Trigonal MnFe2CoNi12 from first principles

MnFe2CoNi12 was modelled from MnFe2PtNi12 (R-3m; itself made from Ni3Fe by substitution) by replacing Pt by Co.

We optimised the atoms and lattice with plane-wave PBEsol, keeping the symmetry. For comparison we relaxed it with the machine-learned potential PET-OMat-S and r2SCAN.

Computing times, on virtual CPUs of a shared Intel Xeon (Granite Rapids) server
Method | k-points | One run
PBEsol | 7×7×7 | 3.7 min on 6 CPUs
r2SCAN | 7×7×7 | 1.9 min on 8 CPUs
PET-OMat-S | n/a | under 1 s on 1 CPU
One run is the wall time to compute the 16-atom cell from scratch, at fixed geometry with those k-points, plus any analysis of its bands, orbitals and charges, which differs between methods.

The density of states is a broadened average over interpolated bands, and can be 20% or more from the value at the Fermi level itself. The formation energy's elemental references include antiferromagnetic fcc Mn. The spins were started parallel, and another order may lie lower.

{"space_group": "R-3m (No. 166, hexagonal axes)", "abc_angstrom": [4.934, 4.934, 24.186], "angles": [90, 90, 120], "sites": [["Mn", "3b", 0, 0, 0.5], ["Fe", "6c", 0, 0, 0.2495], ["Ni", "18h", 0.1652, 0.3305, 0.0826], ["Ni", "9d", 0, 0.5, 0.5], ["Ni", "9e", 0, 0.5, 0], ["Co", "3a", 0, 0, 0]]}

At 0 K, PET-OMat-S finds no imaginary vibration in a supercell of 64 atoms.

Property | Method and value
Formation energy (eV/atom) | PBEsol gives −0.055, PET-OMat-S gives −0.069, r2SCAN gives −0.121
Spin moment per atom (μB) | PBEsol gives 1.13, r2SCAN gives 1.28
Volume per atom (Å³) | PBEsol gives 10.62, PET-OMat-S gives 11.04, r2SCAN gives 10.88
Bulk modulus (GPa) | PET-OMat-S gives 174
Density of states within 0.4 eV of E_F (states/eV per atom) | PBEsol gives 1.02, r2SCAN gives 0.68

It has no band gap in PBEsol, and the states at the Fermi level are mainly Ni d.